Relaxed structures: MgLaScO4

In MgLaScO4, every Sc atom was replaced by Al, Y or Lu. Each began in the structure of MgLaScO4, and the atoms and the lattice relaxed within its symmetry.

MgLaScO4 (I4mm), unstable to distortion according to a learned potential, relaxed in r2SCAN (VASP):
{"group": "I4mm", "cell": {"a": 3.809, "c": 11.833}, "sites": [["La", "2a", 0, 0, 0.358], ["Mg", "2a", 0, 0, 0.0119], ["O", "2a", 0, 0, 0.1768], ["O", "2a", 0, 0, 0.8026], ["O", "4b", 0, 0.5, 0.0098], ["Sc", "2a", 0, 0, 0.631]]}

MgLaScO4 (I4mm), unstable to distortion according to a learned potential, relaxed in LDA (VASP):
{"group": "I4mm", "cell": {"a": 3.76, "c": 11.629}, "sites": [["La", "2a", 0, 0, 0.3589], ["Mg", "2a", 0, 0, 0.0091], ["O", "2a", 0, 0, 0.1762], ["O", "2a", 0, 0, 0.8044], ["O", "4b", 0, 0.5, 0.0102], ["Sc", "2a", 0, 0, 0.631]]}

MgLaAlO4 (I4mm), unstable to distortion according to a learned potential, relaxed in r2SCAN (VASP):
{"group": "I4mm", "cell": {"a": 3.822, "c": 11.499}, "sites": [["Al", "2a", 0, 0, 0.6248], ["La", "2a", 0, 0, 0.3529], ["Mg", "2a", 0, 0, 0.0192], ["O", "2a", 0, 0, 0.1809], ["O", "2a", 0, 0, 0.7818], ["O", "4b", 0, 0.5, 0.0202]]}

MgLaAlO4 (I4mm), unstable to distortion according to a learned potential, relaxed in LDA (VASP):
{"group": "I4mm", "cell": {"a": 3.779, "c": 11.261}, "sites": [["Al", "2a", 0, 0, 0.6276], ["La", "2a", 0, 0, 0.356], ["Mg", "2a", 0, 0, 0.0131], ["O", "2a", 0, 0, 0.1789], ["O", "2a", 0, 0, 0.7885], ["O", "4b", 0, 0.5, 0.0179]]}

MgLaYO4 (I4mm), unstable to distortion according to a learned potential, relaxed in r2SCAN (VASP):
{"group": "I4mm", "cell": {"a": 3.828, "c": 12.172}, "sites": [["La", "2a", 0, 0, 0.3592], ["Mg", "2a", 0, 0, 0.0051], ["O", "2a", 0, 0, 0.1756], ["O", "2a", 0, 0, 0.8152], ["O", "4b", 0, 0.5, 0.0063], ["Y", "2a", 0, 0, 0.6323]]}

MgLaYO4 (I4mm), unstable to distortion according to a learned potential, relaxed in LDA (VASP):
{"group": "I4mm", "cell": {"a": 3.778, "c": 11.994}, "sites": [["La", "2a", 0, 0, 0.3599], ["Mg", "2a", 0, 0, 0.0037], ["O", "2a", 0, 0, 0.1752], ["O", "2a", 0, 0, 0.8162], ["O", "4b", 0, 0.5, 0.0063], ["Y", "2a", 0, 0, 0.6324]]}

MgLaLuO4 (I4mm), unstable to distortion according to a learned potential, relaxed in r2SCAN (VASP):
{"group": "I4mm", "cell": {"a": 3.815, "c": 12.072}, "sites": [["La", "2a", 0, 0, 0.3578], ["Lu", "2a", 0, 0, 0.6304], ["Mg", "2a", 0, 0, 0.0061], ["O", "2a", 0, 0, 0.1754], ["O", "2a", 0, 0, 0.8131], ["O", "4b", 0, 0.5, 0.0086]]}

MgLaLuO4 (I4mm), unstable to distortion according to a learned potential, relaxed in LDA (VASP):
{"group": "I4mm", "cell": {"a": 3.767, "c": 11.88}, "sites": [["La", "2a", 0, 0, 0.3588], ["Lu", "2a", 0, 0, 0.6309], ["Mg", "2a", 0, 0, 0.0044], ["O", "2a", 0, 0, 0.175], ["O", "2a", 0, 0, 0.8139], ["O", "4b", 0, 0.5, 0.0085]]}

MgLaYO4 (I4mm), held on the lattice of MgLaScO4, relaxed in r2SCAN (VASP):
{"group": "I4mm", "cell": {"a": 3.808, "c": 11.835}, "sites": [["La", "2a", 0, 0, 0.3601], ["Mg", "2a", 0, 0, 0.0026], ["O", "2a", 0, 0, 0.1749], ["O", "2a", 0, 0, 0.8171], ["O", "4b", 0, 0.5, 0.0064], ["Y", "2a", 0, 0, 0.6326]]}

MgLaYO4 (I4mm), held on the lattice of MgLaScO4, relaxed in LDA (VASP):
{"group": "I4mm", "cell": {"a": 3.76, "c": 11.629}, "sites": [["La", "2a", 0, 0, 0.3608], ["Mg", "2a", 0, 0, 0.0013], ["O", "2a", 0, 0, 0.1744], ["O", "2a", 0, 0, 0.8178], ["O", "4b", 0, 0.5, 0.0065], ["Y", "2a", 0, 0, 0.6325]]}
